Relaxed structures: HfTiSi

In HfTiSi, one Ti atom in 9 was replaced by Sc or V. All runs used one cell of 27 atoms, in which the atoms and the lattice relaxed.

HfTiSi (P31m), relaxed in HSE06:
{"group": "P31m", "cell": {"a": 6.963, "c": 3.662}, "sites": [["Hf", "3c", 0, 0.4061, 0.0001], ["Si", "1a", 0, 0, 0.9999], ["Si", "2b", "1/3", "2/3", 0.5001], ["Ti", "3c", 0, 0.7531, 0.4999]]}

HfTiSi (P31m), relaxed in HISS:
{"group": "P31m", "cell": {"a": 6.934, "c": 3.661}, "sites": [["Hf", "3c", 0, 0.4067, 0], ["Si", "1a", 0, 0, 0.9999], ["Si", "2b", "1/3", "2/3", 0.5], ["Ti", "3c", 0, 0.7543, 0.5]]}

Sc substituting for Ti in HfTiSi (P31m), 1 in 9, relaxed in r2SCAN:
27
Lattice="7.0361 0 3.648 -3.5181 6.071 3.648 -3.5181 -6.071 3.648" pbc="T T T"
Si 0.036 0 0.019
Ti 0.878 -1.521 1.836
Ti 0.878 1.521 1.836
Hf -1.433 -2.451 3.645
Si -0.011 0 3.649
Hf -1.433 2.451 3.645
Hf 2.818 0 3.673
Si -0.035 -4.012 5.471
Si -3.513 -2.019 5.475
Si 3.521 -2.027 5.468
Ti 0.888 -1.516 5.46
Ti -1.752 0 5.483
Ti 5.281 0 5.463
Ti 0.888 1.516 5.46
Si -3.513 2.019 5.475
Si 3.521 2.027 5.468
Si -0.035 4.012 5.471
Hf 2.102 -3.586 7.314
Hf -1.426 -2.477 7.281
Hf -4.209 0 7.276
Si 0.047 0 7.278
Hf 2.866 0 7.29
Hf -1.426 2.477 7.281
Hf 2.102 3.586 7.314
Ti 0.892 -1.521 9.121
Sc -1.79 0 9.118
Ti 0.892 1.521 9.121

Sc substituting for Ti in HfTiSi (P31m), 1 in 9, relaxed in PBEsol:
27
Lattice="6.9961 0 3.6149 -3.4981 6.0362 3.6149 -3.4981 -6.0362 3.6149" pbc="T T T"
Si 0.035 0 0.019
Ti 0.876 -1.52 1.819
Ti 0.876 1.52 1.819
Hf -1.424 -2.436 3.612
Si -0.011 0 3.616
Hf 2.801 0 3.637
Hf -1.424 2.436 3.612
Si -0.033 -3.991 5.421
Si -3.493 -2.007 5.427
Si 3.501 -2.015 5.417
Ti 0.888 -1.517 5.41
Ti -1.75 0 5.434
Ti 5.243 0 5.414
Ti 0.888 1.517 5.41
Si -3.493 2.007 5.427
Si 3.501 2.015 5.417
Si -0.033 3.991 5.421
Hf 2.09 -3.567 7.247
Hf -1.418 -2.461 7.216
Hf -4.187 0 7.212
Si 0.047 0 7.21
Hf 2.849 0 7.225
Hf -1.418 2.461 7.216
Hf 2.09 3.567 7.247
Ti 0.891 -1.519 9.038
Sc -1.784 0 9.035
Ti 0.891 1.519 9.038

Sc substituting for Ti in HfTiSi (P31m), 1 in 9, relaxed in HSE06:
27
Lattice="7.0258 0 3.6564 -3.5128 6.0587 3.6563 -3.5128 -6.0587 3.6563" pbc="T T T"
Si 0.037 0 0.019
Ti 0.869 -1.504 1.84
Ti -1.737 0 1.818
Ti 0.869 1.504 1.84
Hf -1.433 -2.449 3.653
Si -0.011 0 3.656
Hf 2.819 0 3.683
Hf -1.433 2.449 3.653
Si -0.036 -4.003 5.483
Si -3.507 -2.016 5.488
Si 3.516 -2.025 5.48
Ti 0.877 -1.496 5.472
Ti -1.733 0 5.496
Ti 0.877 1.496 5.472
Si -3.507 2.016 5.488
Si 3.516 2.025 5.48
Si -0.036 4.003 5.483
Hf 2.097 -3.577 7.331
Hf -1.425 -2.476 7.299
Hf -4.199 0 7.292
Si 0.047 0 7.296
Hf 2.866 0 7.307
Hf -1.425 2.476 7.299
Hf 2.097 3.577 7.331
Ti 0.885 -1.503 9.142
Sc -1.774 0 9.14
Ti 0.885 1.503 9.142

V substituting for Ti in HfTiSi (P31m), 1 in 9, relaxed in r2SCAN:
27
Lattice="6.9348 0 3.658 -3.4671 6.0198 3.6575 -3.4671 -6.0198 3.6575" pbc="T T T"
Ti -1.725 0 1.839
Hf 2.841 0 3.639
Hf -1.401 -2.452 3.657
Si 0.013 0 3.657
Hf -1.401 2.452 3.657
Ti -2.603 -4.527 5.472
Si 0.019 -4.03 5.486
Si -3.466 -2.01 5.483
Si 3.466 -2.005 5.489
Ti 0.856 -1.497 5.502
Ti -1.727 0 5.475
Ti 0.856 1.497 5.502
Si -3.466 2.01 5.483
Si 3.466 2.005 5.489
Si 0.019 4.03 5.486
Ti -2.603 4.527 5.472
Hf 2.05 -3.595 7.303
Hf -1.411 -2.432 7.328
Hf -4.1 0 7.326
Si -0.04 0 7.336
Hf 2.804 0 7.322
Hf -1.411 2.432 7.328
Hf 2.05 3.595 7.303
Ti 0.867 -1.502 9.144
V -1.715 0 9.148
Ti 0.867 1.502 9.144
Si -0.032 0 10.955

V substituting for Ti in HfTiSi (P31m), 1 in 9, relaxed in PBEsol:
27
Lattice="6.8987 0 3.6217 -3.4491 5.9895 3.6212 -3.4491 -5.9895 3.6212" pbc="T T T"
Ti -1.725 0 1.818
Hf -1.393 -2.438 3.621
Si 0.011 0 3.621
Hf 2.824 0 3.604
Hf -1.393 2.438 3.621
Ti -2.584 -4.498 5.419
Si 0.019 -4.011 5.432
Si -3.448 -2.001 5.428
Si 3.448 -1.994 5.435
Ti 0.855 -1.497 5.446
Ti -1.728 0 5.422
Ti 0.855 1.497 5.446
Si -3.448 2.001 5.428
Si 3.448 1.994 5.435
Si 0.019 4.011 5.432
Ti -2.584 4.498 5.419
Hf 2.041 -3.577 7.232
Hf 2.788 0 7.25
Hf 2.041 3.577 7.232
Hf -1.401 -2.42 7.254
Hf -4.081 0 7.252
Si -0.04 0 7.264
Hf -1.401 2.42 7.254
Ti 0.866 -1.502 9.053
V -1.717 0 9.057
Ti 0.866 1.502 9.053
Si -0.03 0 10.845

V substituting for Ti in HfTiSi (P31m), 1 in 9, relaxed in HSE06:
27
Lattice="6.9136 0 3.6792 -3.4563 5.9942 3.6782 -3.4563 -5.9942 3.6782" pbc="T T T"
Ti 0.851 -1.471 1.825
Ti 0.851 1.471 1.825
Ti -1.696 0 1.851
Hf -1.398 -2.444 3.677
Si 0.014 0 3.678
Hf 2.835 0 3.659
Si 6.883 0 3.665
Hf -1.398 2.444 3.677
Si 0.017 -4.01 5.519
Si -3.457 -2.001 5.514
Si 3.457 -1.996 5.519
Ti 0.844 -1.474 5.534
Ti -1.699 0 5.505
Ti 0.844 1.474 5.534
Si -3.457 2.001 5.514
Si 3.457 1.996 5.519
Si 0.017 4.01 5.519
Hf 2.041 -3.581 7.341
Hf 2.041 3.581 7.341
Hf -1.411 -2.419 7.372
Hf -4.086 0 7.37
Si -0.04 0 7.375
Hf 2.798 0 7.362
Hf -1.411 2.419 7.372
Ti 0.856 -1.479 9.196
V -1.681 0 9.201
Ti 0.856 1.479 9.196

V substituting for Ti in HfTiSi (P31m), 1 in 9, relaxed in HISS:
27
Lattice="6.889 0 3.6834 -3.444 5.9615 3.6824 -3.444 -5.9615 3.6824" pbc="T T T"
Ti 0.843 -1.457 1.827
Ti 0.843 1.457 1.827
Ti -1.677 0 1.857
Hf -1.395 -2.432 3.682
Si 0.019 0 3.683
Hf 2.826 0 3.665
Si 6.862 0 3.675
Hf -1.395 2.432 3.682
Si 0.014 -3.986 5.527
Si -3.446 -1.989 5.52
Si 3.444 -1.986 5.524
Ti 0.837 -1.459 5.541
Ti -1.681 0 5.506
Ti 0.837 1.459 5.541
Si -3.446 1.989 5.52
Si 3.444 1.986 5.524
Si 0.014 3.986 5.527
Hf 2.03 -3.565 7.346
Hf 2.03 3.565 7.346
Hf -1.412 -2.402 7.384
Hf -4.07 0 7.378
Si -0.039 0 7.377
Hf 2.79 0 7.368
Hf -1.412 2.402 7.384
Ti 0.85 -1.461 9.206
V -1.655 0 9.212
Ti 0.85 1.461 9.206
